Monoclinic Al12P6BiSb4As from first principles

Al12P6BiSb4As was derived from In2PSb (R3m; itself made from InP by substitution) by replacing 33.3% of the Sb by As in an ordered pattern, then replacing 50% of the As by Bi in an ordered pattern, then replacing In by Al.

Structure relaxed by PBEsol in the program VASP. Relaxed separately: the machine-learned potential MACE-MPA-0.

Computing times, on virtual CPUs of a shared server
Method | k-points | One run
PBEsol (VASP) | 5×4×4 | 4.2 min on 4 CPUs
MACE-MPA-0 | n/a | under 1 s on 1 CPU
One run is the wall time to compute the 24-atom cell from scratch, at fixed geometry with those k-points, plus any analysis of its bands, orbitals and charges, which differs between methods.

Spin-orbit coupling is left out of the properties listed below, though the crystal holds Bi. The formation energy's elemental references include orthorhombic P.

Monoclinic, Cm (No. 8), with a = 13.627 Å, b = 12.259 Å, c = 7.075 Å, β = 100.0°
P 2a (0.1834, 0, 0.064), 2a (0.6931, 0, 0.562), 4b (0.1845, 0.1654, 0.559), 4b (0.1926, 0.3338, 0.066)
Al 2a (0.0061, 0, 0.022), 2a (0.5167, 0, 0.497), 4b (0.0076, 0.1569, 0.496), 4b (0.0163, 0.3311, 0.006), 2a (0.2326, 0, 0.745), 2a (0.7491, 0, 0.250), 4b (0.2387, 0.1651, 0.246), 4b (0.2382, 0.3315, 0.746)
Bi 2a (0.4342, 0, 0.810)
As 2a (0.9354, 0, 0.313)
Sb 4b (0.4361, 0.1694, 0.312), 4b (0.4357, 0.3353, 0.812)

Property | PBEsol | MACE-MPA-0
Band gap (eV) | 0.46 | n/a
Formation energy (eV/atom) | −0.272 | −0.329
Volume per atom (Å³) | 24.25 | 24.38
Bulk modulus (GPa) | n/a | 70
Harmonic-mean hole mass (m_e) | 0.22 | n/a

In PBEsol the gap is nearly direct.

At 0 K, MACE-MPA-0 finds no imaginary vibration in a supercell of 48 atoms.